Relaxed structures: Ti4Pd

Films of Ti4Pd were cut with (001) or (101) faces. Each has the bulk's composition, and bare surfaces. Indices refer to the conventional cell of the ordered crystal (I4/mmm). On the cubic axes of the simpler crystal in which Ti and Pd aren't told apart, (001) is of the type {100} and (101) is of the type {510}. The in-plane lattice was held at the bulk's, and all atoms relaxed.

Ti4Pd (I4/mmm), relaxed in r2SCAN+SOC:
{"group": "I4/mmm", "cell": {"a": 3.092, "c": 17.222}, "sites": [["Pd", "2a", 0, 0, 0], ["Ti", "4e", 0, 0, 0.1957], ["Ti", "4e", 0, 0, 0.405]]}

The (001) surface of Ti4Pd (I4/mmm), 8.5 Å film, relaxed in r2SCAN:
5
Lattice="3.0931 0 0 0 3.0931 0 0 0 19.6534" pbc="T T F"
Ti 1.547 1.547 6.509
Ti 0 0 8.184
Pd 1.547 1.547 9.827
Ti 0 0 11.469
Ti 1.547 1.547 13.144

The (001) surface of Ti4Pd (I4/mmm), 8.5 Å film, relaxed in PBEsol:
5
Lattice="3.072 0 0 0 3.072 0 0 0 19.6534" pbc="T T F"
Ti 1.536 1.536 6.538
Ti 0 0 8.2
Pd 1.536 1.536 9.827
Ti 0 0 11.454
Ti 1.536 1.536 13.116

The (001) surface of Ti4Pd (I4/mmm), 8.5 Å film, relaxed in r2SCAN+SOC:
5
Lattice="3.0931 0 0 0 3.0931 0 0 0 19.6534" pbc="T T F"
Ti 1.547 1.547 6.508
Ti 0 0 8.184
Pd 1.547 1.547 9.827
Ti 0 0 11.469
Ti 1.547 1.547 13.146

The (101) surface of Ti4Pd (I4/mmm), 9.1 Å film, relaxed in r2SCAN:
15
Lattice="8.8771 0.0133 0 -0.5434 3.045 0 0 0 21.4857" pbc="T T F"
Ti 1.236 1.792 6.683
Ti 4.453 2.366 7.222
Pd 7.915 2.984 7.678
Ti 2.737 0.488 8.437
Ti 6.23 1.112 8.86
Ti 0.406 1.643 9.497
Ti 4.061 2.296 10.153
Pd 7.237 2.863 10.743
Ti 2.08 0.371 11.333
Ti 5.735 1.024 11.989
Ti -0.088 1.555 12.626
Ti 3.404 2.179 13.049
Pd 6.56 2.742 13.808
Ti 1.688 0.301 14.264
Ti 4.905 0.875 14.803

The (101) surface of Ti4Pd (I4/mmm), 9.1 Å film, relaxed in PBEsol:
15
Lattice="8.7272 -0.0028 0 -0.5397 3.0242 0 0 0 21.4857" pbc="T T F"
Ti 1.244 1.782 6.701
Ti 4.406 2.347 7.237
Pd 7.774 2.948 7.684
Ti 2.73 0.487 8.437
Ti 6.124 1.093 8.885
Ti 0.42 1.635 9.493
Ti 3.976 2.27 10.163
Pd 7.11 2.829 10.743
Ti 2.057 0.367 11.322
Ti 5.613 1.002 11.993
Ti -0.091 1.544 12.601
Ti 3.303 2.15 13.049
Pd 6.446 2.711 13.801
Ti 1.626 0.29 14.249
Ti 4.788 0.855 14.784

The (101) surface of Ti4Pd (I4/mmm), 9.1 Å film, relaxed in r2SCAN+SOC:
15
Lattice="8.8795 0.0137 0 -0.5434 3.045 0 0 0 21.4857" pbc="T T F"
Ti 1.236 1.792 6.681
Ti 4.454 2.366 7.221
Pd 7.917 2.984 7.676
Ti 2.738 0.489 8.435
Ti 6.232 1.112 8.86
Ti 0.406 1.643 9.495
Ti 4.061 2.296 10.153
Pd 7.239 2.863 10.743
Ti 2.082 0.372 11.333
Ti 5.737 1.024 11.99
Ti -0.089 1.555 12.626
Ti 3.405 2.179 13.051
Pd 6.562 2.742 13.81
Ti 1.689 0.301 14.265
Ti 4.907 0.876 14.805
